Relaxed structures: MoNi9Ga2

One point defect at a time was put into MoNi9Ga2: Ni vacancy (site 1 of 4); Mo-on-Ga antisite; Mo vacancy. The perfect cell has 48 atoms. Its lattice was held, and the atoms relaxed.

MoNi9Ga2 (P4/mmm), relaxed in r2SCAN+rVV10:
{"group": "P4/mmm", "cell": {"a": 3.55, "c": 10.572}, "sites": [["Ga", "2g", 0, 0, 0.3387], ["Mo", "1a", 0, 0, 0], ["Ni", "1c", 0.5, 0.5, 0], ["Ni", "2e", 0, 0.5, 0.5], ["Ni", "2h", 0.5, 0.5, 0.3339], ["Ni", "4i", 0, 0.5, 0.1667]]}

A neutral Ni vacancy (site 1 of 4) in MoNi9Ga2 (P4/mmm), 48-atom cell, relaxed in r2SCAN:
{"group": "I4/mmm", "cell": {"a": 7.122, "c": 21.221}, "sites": [["Ga", "16m", 0.2491, 0.2491, 0.1691], ["Mo", "8h", 0.2439, 0.2439, 0.5], ["Ni", "2a", 0, 0, 0], ["Ni", "4c", 0, 0.5, 0], ["Ni", "4e", 0, 0, 0.1663], ["Ni", "4e", 0, 0, 0.3337], ["Ni", "8g", 0, 0.5, 0.1666], ["Ni", "16n", 0, 0.2475, 0.4174], ["Ni", "16n", 0, 0.2499, 0.2501], ["Ni", "16n", 0, 0.2508, 0.0823]]}

A neutral Ni vacancy (site 1 of 4) in MoNi9Ga2 (P4/mmm), 48-atom cell, relaxed in PBEsol:
{"group": "I4/mmm", "cell": {"a": 7.102, "c": 21.189}, "sites": [["Ga", "16m", 0.2492, 0.2492, 0.1691], ["Mo", "8h", 0.2439, 0.2439, 0.5], ["Ni", "2a", 0, 0, 0], ["Ni", "4c", 0, 0.5, 0], ["Ni", "4e", 0, 0, 0.1662], ["Ni", "4e", 0, 0, 0.3337], ["Ni", "8g", 0, 0.5, 0.1665], ["Ni", "16n", 0, 0.2473, 0.4175], ["Ni", "16n", 0, 0.25, 0.2501], ["Ni", "16n", 0, 0.2508, 0.0821]]}

A neutral Ni vacancy (site 1 of 4) in MoNi9Ga2 (P4/mmm), 48-atom cell, relaxed in r2SCAN+rVV10:
{"group": "I4/mmm", "cell": {"a": 7.1, "c": 21.144}, "sites": [["Ga", "16m", 0.2491, 0.2491, 0.1691], ["Mo", "8h", 0.2436, 0.2436, 0.5], ["Ni", "2a", 0, 0, 0], ["Ni", "4c", 0, 0.5, 0], ["Ni", "4e", 0, 0, 0.1663], ["Ni", "4e", 0, 0, 0.3336], ["Ni", "8g", 0, 0.5, 0.1667], ["Ni", "16n", 0, 0.2475, 0.4172], ["Ni", "16n", 0, 0.2499, 0.2501], ["Ni", "16n", 0, 0.2508, 0.0824]]}

A neutral Mo-on-Ga antisite in MoNi9Ga2 (P4/mmm), 48-atom cell, relaxed in r2SCAN:
{"group": "I4mm", "cell": {"a": 7.122, "c": 21.221}, "sites": [["Ga", "2a", 0, 0, 0.3305], ["Ga", "2a", 0, 0, 0.6694], ["Ga", "2a", 0, 0, 0.8308], ["Ga", "4b", 0, 0.5, 0.1688], ["Ga", "4b", 0, 0.5, 0.3322], ["Mo", "2a", 0, 0, 0.0004], ["Mo", "2a", 0, 0, 0.1715], ["Mo", "2a", 0, 0, 0.5003], ["Mo", "4b", 0, 0.5, 0.4983], ["Ni", "8c", 0.2485, 0.2485, 0.1669], ["Ni", "8c", 0.2496, 0.2496, 0.8333], ["Ni", "8c", 0.25, 0.25, 0.5], ["Ni", "8d", 0, 0.2488, 0.4165], ["Ni", "8d", 0, 0.249, 0.0833], ["Ni", "8d", 0, 0.2495, 0.9166], ["Ni", "8d", 0, 0.2502, 0.7502], ["Ni", "8d", 0, 0.2504, 0.2498], ["Ni", "8d", 0, 0.2508, 0.5832]]}

A neutral Mo-on-Ga antisite in MoNi9Ga2 (P4/mmm), 48-atom cell, relaxed in PBEsol:
{"group": "I4mm", "cell": {"a": 7.102, "c": 21.189}, "sites": [["Ga", "2a", 0, 0, 0.3307], ["Ga", "2a", 0, 0, 0.6693], ["Ga", "2a", 0, 0, 0.8309], ["Ga", "4b", 0, 0.5, 0.1688], ["Ga", "4b", 0, 0.5, 0.3321], ["Mo", "2a", 0, 0, 0.0003], ["Mo", "2a", 0, 0, 0.1711], ["Mo", "2a", 0, 0, 0.5003], ["Mo", "4b", 0, 0.5, 0.4985], ["Ni", "8c", 0.2484, 0.2484, 0.1668], ["Ni", "8c", 0.2497, 0.2497, 0.8333], ["Ni", "8c", 0.25, 0.25, 0.5], ["Ni", "8d", 0, 0.2488, 0.0832], ["Ni", "8d", 0, 0.2489, 0.4167], ["Ni", "8d", 0, 0.2495, 0.9168], ["Ni", "8d", 0, 0.2499, 0.2497], ["Ni", "8d", 0, 0.2502, 0.7501], ["Ni", "8d", 0, 0.2508, 0.583]]}

A neutral Mo-on-Ga antisite in MoNi9Ga2 (P4/mmm), 48-atom cell, relaxed in r2SCAN+rVV10:
{"group": "I4mm", "cell": {"a": 7.1, "c": 21.144}, "sites": [["Ga", "2a", 0, 0, 0.3305], ["Ga", "2a", 0, 0, 0.6694], ["Ga", "2a", 0, 0, 0.8309], ["Ga", "4b", 0, 0.5, 0.1688], ["Ga", "4b", 0, 0.5, 0.3322], ["Mo", "2a", 0, 0, 0.0004], ["Mo", "2a", 0, 0, 0.1715], ["Mo", "2a", 0, 0, 0.5003], ["Mo", "4b", 0, 0.5, 0.4984], ["Ni", "8c", 0.2487, 0.2487, 0.1669], ["Ni", "8c", 0.2496, 0.2496, 0.8332], ["Ni", "8c", 0.25, 0.25, 0.5], ["Ni", "8d", 0, 0.2488, 0.4164], ["Ni", "8d", 0, 0.2492, 0.0834], ["Ni", "8d", 0, 0.2495, 0.9165], ["Ni", "8d", 0, 0.2501, 0.7502], ["Ni", "8d", 0, 0.2505, 0.2498], ["Ni", "8d", 0, 0.2507, 0.5833]]}

A neutral Mo vacancy in MoNi9Ga2 (P4/mmm), 48-atom cell, spin-polarized, relaxed in r2SCAN:
{"group": "I4/mmm", "cell": {"a": 7.122, "c": 21.221}, "sites": [["Ga", "4e", 0, 0, 0.168], ["Ga", "4e", 0, 0, 0.3312], ["Ga", "8g", 0, 0.5, 0.1664], ["Mo", "2b", 0, 0, 0.5], ["Mo", "4c", 0, 0.5, 0], ["Ni", "8h", 0.2467, 0.2467, 0], ["Ni", "16m", 0.2488, 0.2488, 0.1667], ["Ni", "16n", 0, 0.2469, 0.0821], ["Ni", "16n", 0, 0.2496, 0.4168], ["Ni", "16n", 0, 0.2511, 0.2502]]}

A neutral Mo vacancy in MoNi9Ga2 (P4/mmm), 48-atom cell, spin-polarized, relaxed in PBEsol:
{"group": "I4/mmm", "cell": {"a": 7.102, "c": 21.189}, "sites": [["Ga", "4e", 0, 0, 0.1679], ["Ga", "4e", 0, 0, 0.3311], ["Ga", "8g", 0, 0.5, 0.1666], ["Mo", "2b", 0, 0, 0.5], ["Mo", "4c", 0, 0.5, 0], ["Ni", "8h", 0.2467, 0.2467, 0], ["Ni", "16m", 0.249, 0.249, 0.1665], ["Ni", "16n", 0, 0.2475, 0.0819], ["Ni", "16n", 0, 0.2496, 0.417], ["Ni", "16n", 0, 0.2511, 0.2501]]}

A neutral Mo vacancy in MoNi9Ga2 (P4/mmm), 48-atom cell, spin-polarized, relaxed in r2SCAN+rVV10:
{"group": "I4/mmm", "cell": {"a": 7.1, "c": 21.144}, "sites": [["Ga", "4e", 0, 0, 0.1681], ["Ga", "4e", 0, 0, 0.3312], ["Ga", "8g", 0, 0.5, 0.1664], ["Mo", "2b", 0, 0, 0.5], ["Mo", "4c", 0, 0.5, 0], ["Ni", "8h", 0.2464, 0.2464, 0], ["Ni", "16m", 0.2488, 0.2488, 0.1667], ["Ni", "16n", 0, 0.2465, 0.0821], ["Ni", "16n", 0, 0.2497, 0.4167], ["Ni", "16n", 0, 0.2512, 0.2502]]}
